Relaxed structures: NiFe

The crystal structure of NiFe was changed from P4/mmm to CsCl type or CuPt type. The composition was held, and the atoms and the lattice relaxed within each structure's symmetry.

NiFe (P4/mmm), spin-polarized, relaxed in revPBE (SIESTA):
{"group": "P4/mmm", "cell": {"a": 2.546, "c": 3.604}, "sites": [["Fe", "1a", 0, 0, 0], ["Ni", "1d", 0.5, 0.5, 0.5]]}

NiFe (Pm-3m), spin-polarized, unstable to distortion according to a learned potential, relaxed in revPBE (SIESTA):
{"group": "Pm-3m", "cell": {"a": 2.887}, "sites": [["Fe", "1a", 0, 0, 0], ["Ni", "1b", 0.5, 0.5, 0.5]]}

NiFe (R-3m), spin-polarized, relaxed in revPBE (SIESTA):
{"group": "R-3m", "cell": {"a": 2.548, "c": 12.491}, "sites": [["Fe", "3a", 0, 0, 0], ["Ni", "3b", 0, 0, 0.5]]}
